Relaxed structures: TaSi2

Films of TaSi2 with (0001) faces were cut to different thicknesses. Each has the bulk's composition, and bare surfaces. The in-plane lattice was held at the bulk's, and all atoms relaxed.

The (0001) surface of TaSi2 (P6222), 6.6 Å film, relaxed in PBEsol (Quantum ESPRESSO):
9
Lattice="4.761 0 0 -2.3805 4.1231 0 0 0 17.37" pbc="T T F"
Si -0.014 1.403 6.431
Si 2.395 2.72 6.431
Ta 2.38 0 6.58
Si 3.638 0.648 8.685
Ta 1.19 2.062 8.685
Si -1.258 3.475 8.685
Ta -1.19 2.062 10.79
Si 1.222 0.689 10.939
Si 1.158 3.434 10.939

The (0001) surface of TaSi2 (P6222), 8.7 Å film, relaxed in PBEsol (Quantum ESPRESSO):
12
Lattice="4.761 0 0 -2.3805 4.1231 0 0 0 19.555" pbc="T T F"
Si -0.002 1.419 6.422
Si 2.383 2.704 6.422
Ta 2.38 0 6.564
Si 3.617 0.642 8.67
Ta 1.19 2.062 8.704
Si -1.236 3.482 8.67
Si 1.144 0.642 10.885
Ta -1.19 2.062 10.85
Si 1.236 3.482 10.885
Ta 2.38 0 12.991
Si 0.002 1.419 13.133
Si 2.378 2.704 13.133

The (0001) surface of TaSi2 (P6222), 10.9 Å film, relaxed in PBEsol (Quantum ESPRESSO):
15
Lattice="4.761 0 0 -2.3805 4.1231 0 0 0 21.7399" pbc="T T F"
Si 0.004 1.421 6.409
Si 2.376 2.702 6.409
Ta 2.38 0 6.572
Si 3.631 0.647 8.664
Ta 1.19 2.062 8.69
Si -1.251 3.476 8.664
Si 1.149 0.663 10.87
Ta -1.19 2.062 10.87
Si 1.231 3.46 10.87
Ta 2.38 0 13.05
Si 0.004 1.302 13.075
Si 2.376 2.821 13.075
Ta 1.19 2.062 15.167
Si 3.528 0.707 15.331
Si -1.148 3.417 15.331

The (0001) surface of TaSi2 (P6222), 13.1 Å film, relaxed in PBEsol (Quantum ESPRESSO):
18
Lattice="4.761 0 0 -2.3805 4.1231 0 0 0 23.9249" pbc="T T F"
Si -0.005 1.43 6.403
Si 2.386 2.694 6.403
Ta 2.38 0 6.576
Si 3.634 0.65 8.662
Ta 1.19 2.062 8.687
Si -1.254 3.473 8.662
Si 1.148 0.653 10.864
Ta -1.19 2.062 10.864
Si 1.232 3.471 10.864
Ta 2.38 0 13.061
Si -0.009 1.321 13.061
Si 2.39 2.802 13.061
Ta 1.19 2.062 15.238
Si 3.635 0.651 15.263
Si -1.254 3.472 15.263
Ta -1.19 2.062 17.349
Si 1.241 0.71 17.522
Si 1.14 3.413 17.522
